Relaxed structures: Cd2ZnS2Se

One point defect at a time was put into Cd2ZnS2Se: Se vacancy; Cd vacancy (next to 1 S and 3 Se); F interstitial. The perfect cell has 24 atoms. Its lattice was held, and the atoms relaxed.

Cd2ZnS2Se (P3m1), relaxed in r2SCAN (VASP):
{"group": "P3m1", "cell": {"a": 4.087, "c": 10.186}, "sites": [["Cd", "1a", 0, 0, 0.0047], ["Cd", "1c", "2/3", "1/3", 0.3437], ["S", "1a", 0, 0, 0.2529], ["S", "1c", "2/3", "1/3", 0.5937], ["Se", "1b", "1/3", "2/3", 0.8974], ["Zn", "1b", "1/3", "2/3", 0.6575]]}

A neutral Se vacancy in Cd2ZnS2Se (P3m1), 24-atom cell, relaxed in r2SCAN (VASP):
{"group": "P3m1", "cell": {"a": 8.174, "c": 10.186}, "sites": [["Cd", "1b", "1/3", "2/3", 0.9955], ["Cd", "1c", "2/3", "1/3", 0.3292], ["Cd", "3d", 0.1673, 0.3345, 0.345], ["Cd", "3d", 0.2563, 0.1282, 0.9953], ["S", "1b", "1/3", "2/3", 0.2529], ["S", "1c", "2/3", "1/3", 0.5886], ["S", "3d", 0.1655, 0.3309, 0.601], ["S", "3d", 0.3276, 0.1638, 0.2497], ["Se", "3d", 0.508, 0.0161, 0.9103], ["Zn", "1a", 0, 0, 0.619], ["Zn", "3d", 0.5055, 0.011, 0.671]]}

A neutral Se vacancy in Cd2ZnS2Se (P3m1), 24-atom cell, relaxed in PBEsol (Quantum ESPRESSO):
{"group": "P3m1", "cell": {"a": 8.107, "c": 10.092}, "sites": [["Cd", "1b", "1/3", "2/3", 0.9952], ["Cd", "1c", "2/3", "1/3", 0.3289], ["Cd", "3d", 0.1672, 0.3344, 0.345], ["Cd", "3d", 0.2553, 0.1277, 0.9956], ["S", "1b", "1/3", "2/3", 0.2526], ["S", "1c", "2/3", "1/3", 0.5878], ["S", "3d", 0.166, 0.3321, 0.6009], ["S", "3d", 0.3274, 0.1637, 0.2493], ["Se", "3d", 0.5087, 0.0173, 0.9112], ["Zn", "1a", 0, 0, 0.6205], ["Zn", "3d", 0.5052, 0.0103, 0.6704]]}

A neutral Cd vacancy (next to 1 S and 3 Se) in Cd2ZnS2Se (P3m1), 24-atom cell, relaxed in r2SCAN (VASP):
{"group": "P3m1", "cell": {"a": 8.174, "c": 10.186}, "sites": [["Cd", "1b", "1/3", "2/3", 0.3463], ["Cd", "3d", 0.0105, 0.5052, 0.0018], ["Cd", "3d", 0.3196, 0.1598, 0.3384], ["S", "1a", 0, 0, 0.2366], ["S", "1b", "1/3", "2/3", 0.6], ["S", "3d", 0.3332, 0.1666, 0.5923], ["S", "3d", 0.5001, 0.0002, 0.2517], ["Se", "1c", "2/3", "1/3", 0.8978], ["Se", "3d", 0.1497, 0.2995, 0.905], ["Zn", "1c", "2/3", "1/3", 0.6532], ["Zn", "3d", 0.1655, 0.331, 0.6643]]}

A neutral Cd vacancy (next to 1 S and 3 Se) in Cd2ZnS2Se (P3m1), 24-atom cell, relaxed in PBEsol (Quantum ESPRESSO):
{"group": "P3m1", "cell": {"a": 8.107, "c": 10.092}, "sites": [["Cd", "1b", "1/3", "2/3", 0.3472], ["Cd", "3d", 0.0131, 0.5065, 0.0008], ["Cd", "3d", 0.3188, 0.1594, 0.3377], ["S", "1a", 0, 0, 0.2331], ["S", "1b", "1/3", "2/3", 0.6013], ["S", "3d", 0, 0.5, 0.2513], ["S", "3d", 0.333, 0.1665, 0.5917], ["Se", "1c", "2/3", "1/3", 0.8985], ["Se", "3d", 0.1459, 0.2917, 0.9071], ["Zn", "1c", "2/3", "1/3", 0.653], ["Zn", "3d", 0.1653, 0.3306, 0.6652]]}

A neutral F interstitial in Cd2ZnS2Se (P3m1), 24-atom cell, spin-polarized, relaxed in r2SCAN (VASP):
{"group": "P3m1", "cell": {"a": 8.174, "c": 10.186}, "sites": [["Cd", "1b", "1/3", "2/3", 0.0294], ["Cd", "1c", "2/3", "1/3", 0.3543], ["Cd", "3d", 0.1599, 0.3197, 0.3569], ["Cd", "3d", 0.3297, 0.1649, 0.0119], ["F", "1a", 0, 0, 0.4415], ["S", "1b", "1/3", "2/3", 0.2728], ["S", "1c", "2/3", "1/3", 0.6054], ["S", "3d", 0.173, 0.346, 0.6089], ["S", "3d", 0.3408, 0.1704, 0.255], ["Se", "1a", 0, 0, 0.8946], ["Se", "3d", 0.004, 0.502, 0.9082], ["Zn", "1a", 0, 0, 0.6401], ["Zn", "3d", 0.0059, 0.5029, 0.6654]]}

A neutral F interstitial in Cd2ZnS2Se (P3m1), 24-atom cell, spin-polarized, relaxed in PBEsol (Quantum ESPRESSO):
{"group": "P3m1", "cell": {"a": 8.107, "c": 10.092}, "sites": [["Cd", "1b", "1/3", "2/3", 0.0282], ["Cd", "1c", "2/3", "1/3", 0.354], ["Cd", "3d", 0.1609, 0.3218, 0.3563], ["Cd", "3d", 0.3295, 0.1648, 0.0127], ["F", "1a", 0, 0, 0.4407], ["S", "1b", "1/3", "2/3", 0.2718], ["S", "1c", "2/3", "1/3", 0.6054], ["S", "3d", 0.1727, 0.3454, 0.6085], ["S", "3d", 0.3403, 0.1702, 0.2559], ["Se", "1a", 0, 0, 0.8948], ["Se", "3d", 0.0035, 0.5017, 0.9084], ["Zn", "1a", 0, 0, 0.6409], ["Zn", "3d", 0.0052, 0.5026, 0.6651]]}
